Magnetic moments of Li2CoNiO4 (Imma)

The starting structure is Materials Project mp-753536.

Method
VASP relaxed the atoms and the lattice in PBE+U, with PBE PAW potentials (Li_sv, O, Co, Ni_pv), a 520 eV cutoff, Gaussian smearing of 0.05 eV, U = 3.32 eV on Co d, U = 6.2 eV on Ni d and 6×6×6 k-points along the computed cell's own vectors. r2SCAN was run once at that geometry, with no U, from the same starting spins. The spins are collinear and spin–orbit coupling is left out, so no moment has an orbital part. An atom's moment is the part within a sphere round it, so the atoms' moments needn't add up to the cell's. In a test, such moments on V to Ni lay typically 0.2 to 0.4 μB from measured ordered moments. In a test, a search of spin orders like the one below ended with antiparallel spins for three in four known antiferromagnets, and with parallel ones for seven in eight ferromagnets.

Computing times, on virtual CPUs of a shared Intel Xeon server
Method | k-points | Work | Runs | Total CPU time
PBE+U (VASP) | 6×6×6 | 1 cell of 16 atoms, relaxed | 17 | 10 h
r2SCAN (VASP) | 6×6×6 | 1 cell of 16 atoms, fixed geometry | 1 | 38 min
A total includes any relaxation, mostly from another method's geometry, and further runs for band edges, spin states, other properties or references, whose cells and meshes can differ.

In a metal, r2SCAN tends to overstate moments. The PBE+U formation energy is against the pure elements, each relaxed by the same method but with no U on Co or Ni. It includes the fitted corrections of Wang et al. (2021) that the Materials Project uses: −0.687 eV for each O, −1.638 eV for each Co and −2.541 eV for each Ni. In a test on known compounds, such values lay typically 0.05 eV per atom from measured enthalpies, and over 0.18 in one case of ten. It doesn't show whether the crystal is stable against other compounds.

Structure
The crystal is orthorhombic, Imma (No. 74), with a = 5.694 Å, b = 5.746 Å, c = 8.230 Å. These and the sites are of the conventional cell, and the computed one has 16 atoms.

Element | Site | Position | Spin moment in PBE+U (μB) | Spin moment in r2SCAN (μB)
Li | 4d | 1/4, 1/4, 3/4 | 0.00 | 0.00
Li | 4b | 0, 0, 1/2 | 0.00 | 0.00
O | 8h | 0, 0.0218, 0.2501 | 0.00 | 0.06
O | 8i | 0.2362, 1/4, 0.0178 | −0.13 | −0.04
Co | 4c | 1/4, 1/4, 1/4 | −0.16 | −0.16
Ni | 4a | 0, 0, 0 | 1.47 | 1.09

Results
Net spin moment of the 16-atom cell: PBE+U gives 2.00 μB, r2SCAN gives 2.00 μB
Formation energy: PBE+U gives −1.648 eV/atom
Volume: PBE+U gives 8.42 Å³ per atom

In PBE+U the state given has antiparallel spins that don't cancel, and no gap or one of under 0.1 eV. Its spins started with sizes of 0.6 μB on Co and 1 μB on Ni. The crystal was first relaxed from a start with parallel spins, and one other pattern of signs was then tried at that geometry. The first state is the one given. The other had antiparallel spins that cancel, and lay 18 meV per atom of Ni above it. An order that wasn't tried may lie lower. The same was done from high starting moments on Co and Ni, which ended 49 meV per atom higher, with up to 2.5 μB on Co or Ni. The relaxation kept the symmetry of the atoms and their starting spins. Any distortions of under 0.02 Å were then averaged out.